Relaxed structures: InGaSb2

In InGaSb2, every Sb atom was replaced by P, As or Bi. Each began in the structure of InGaSb2, and the atoms and the lattice relaxed within its symmetry.

InGaBi2 (P-4m2), relaxed in PBE (VASP):
{"group": "P-4m2", "cell": {"a": 4.698, "c": 6.675}, "sites": [["Bi", "2g", 0, 0.5, 0.2661], ["Ga", "1c", 0.5, 0.5, 0.5], ["In", "1a", 0, 0, 0]]}
